Crystal record: Ni8SnGe (C2/m)

Ni8SnGe was modelled from Pd4Si (Cmmm) by replacing Si by Sn, then replacing 50% of the Sn by Ge in an ordered pattern, then replacing Pd by Ni.

Method
The geometry is from r2SCAN (500 eV cutoff) under symmetry constraints. Values from the hybrid HSE06 and PBEsol follow a separate relaxation.

Computing times, on virtual CPUs of a shared AMD EPYC server
Method | k-points | One run
r2SCAN | 6×6×6 | 77 s on 1 CPU
PBEsol | 6×6×6 | 54 s on 1 CPU
r2SCAN (second run) | 6×6×6 | 52 s on 1 CPU
HSE03 | 6×6×6 | 74 s on 6 CPUs
HSE06 | 6×6×6 | 80 s on 6 CPUs
PBEsol+DMFT (w2dynamics) | 8×8×6 | not given
One run is the wall time to compute the 10-atom cell from scratch, at fixed geometry with those k-points, plus any analysis of its bands, orbitals and charges, which differs between methods. DMFT's k-points and times are for primitive cells, which can have fewer atoms, and one run covers its bands and all the iterations of its loop.

The cell's proportions changed by 26% as it relaxed. The properties listed below are for a state with no moment on Ni. HSE06 tends to make a metal's bands too wide and its moments too large, so a GGA is often nearer to measurement. The density of states is a broadened average over interpolated bands, and can be 20% or more from the value at the Fermi level itself.

Structure
data_Ni8SnGe
_symmetry_space_group_name_H-M 'C2/m'
_symmetry_Int_Tables_number 12
_cell_length_a 6.913
_cell_length_b 6.83
_cell_length_c 5.66
_cell_angle_alpha 90
_cell_angle_beta 107.56
_cell_angle_gamma 90
loop_
_atom_site_label
_atom_site_fract_x
_atom_site_fract_y
_atom_site_fract_z
Ge1 0 0 0
Sn1 0 0.5 0
Ni1 0.1613 0 0.6684
Ni2 0.3315 0 0.3426
Ni3 0.0851 0.2446 0.3375

Stability
At 0 K, r2SCAN finds no imaginary vibration at the zone centre. In r2SCAN it is unstable against its elements.

Properties
Property | r2SCAN | HSE06 | PBEsol
Formation energy (eV/atom) | 0.065 | 0.109 | −0.004
Volume per atom (Å³) | 12.74 | 12.73 | 12.63
Bulk modulus (GPa) | n/a | n/a | 175
Density of states at E_F (states/eV per atom) | 0.94 | 0.51 | 1.11
Shear modulus (GPa) | n/a | n/a | 56
Debye temperature from elasticity (K) | n/a | n/a | 365

It has no band gap in r2SCAN, and the states at the Fermi level are mainly Ni d. It has none in HSE03 or HSE06 either. With 8×8×8 k-points in place of 6×6×6, r2SCAN gives a density of states at E_F of 1.03 states/eV per atom. Dynamical mean-field theory (PBEsol+DMFT in w2dynamics; U = 8.5 eV and J = 0.93 eV on Ni d) describes the paramagnet at 600 K. Such results depend on U and J. The paramagnet is a Fermi liquid. It has a mass enhancement of 1.7 and no large unscreened d moment.